Relaxed structures: Ge4S2TeSe

One point defect at a time was put into Ge4S2TeSe: Ge vacancy (next to 1 S and 2 Se); Ge-on-Se antisite. The perfect cell has 32 atoms. Its lattice was held, and the atoms relaxed.

A neutral Ge vacancy (next to 1 S and 2 Se) in Ge4S2TeSe (Pm), 32-atom cell, relaxed in rVV10:
31
Lattice="-4.5894 7.8452 0.0404 -4.5894 -7.8452 0.0404 4.4894 0 11.0807" pbc="T T T"
Ge -3.892 -4.921 1.25
Ge -3.892 6.883 1.25
S -2.229 -2.992 1.407
S -6.819 -2.892 1.448
Ge -3.819 -0.957 1.477
S -6.92 0.981 1.458
S -2.186 0.981 1.497
Ge -3.819 2.918 1.477
Se -4.197 -4.967 3.808
Se 0.393 -0.917 3.767
Se -4.031 -1.037 3.958
Ge -1.42 0.981 3.972
Se -4.031 2.998 3.958
Ge -1.158 -2.973 4.146
Ge -5.748 -2.911 4.187
Te -0.323 -2.937 7.014
Te -4.901 0.981 6.993
Te -0.333 0.981 7.007
Te -0.323 4.898 7.014
Ge 1.633 -0.97 7.124
Ge -2.957 -4.914 7.164
Ge -2.941 -0.969 7.178
Ge -2.941 2.93 7.178
S 1.915 -0.925 9.529
S 1.915 2.886 9.529
S -2.718 -0.997 9.582
S -2.718 2.959 9.582
Ge -1.036 -6.865 9.841
Ge -1.243 -2.968 10.252
Ge -1.27 0.981 10.287
Ge -1.243 4.929 10.252

A neutral Ge-on-Se antisite in Ge4S2TeSe (Pm), 32-atom cell, relaxed in rVV10:
32
Lattice="-4.5894 7.8452 0.0404 -4.5894 -7.8452 0.0404 4.4894 0 11.0807" pbc="T T T"
Ge -3.948 -4.903 1.317
Ge -3.971 -1.032 1.331
Ge -3.804 2.942 1.317
Ge -3.971 6.916 1.331
S -2.331 0.979 1.548
S -2.331 4.905 1.548
S -2.383 -2.96 1.672
S -6.973 0.999 1.713
Ge -4.816 2.942 3.686
Se -4.649 -4.903 3.837
Se -0.067 -0.931 3.817
Se -4.657 -1.031 3.858
Ge -1.83 1.034 3.935
Ge -1.83 4.85 3.935
Ge -1.783 -2.871 4.14
Ge -6.373 0.909 4.18
Te -0.062 -2.957 7.103
Ge 1.873 -0.956 7.123
Te -4.652 0.996 7.144
Ge -2.756 -4.903 7.154
Ge -2.716 -1.005 7.163
Te -0.107 0.977 7.196
Ge -2.676 2.942 7.21
Te -0.107 4.907 7.196
S -2.351 -4.903 9.576
S -2.378 -0.986 9.607
S 2.212 -0.976 9.567
S -2.377 2.942 9.642
Ge -0.799 -6.87 9.889
Ge -0.799 -2.937 9.889
Ge -0.81 0.988 9.981
Ge -0.81 4.896 9.981
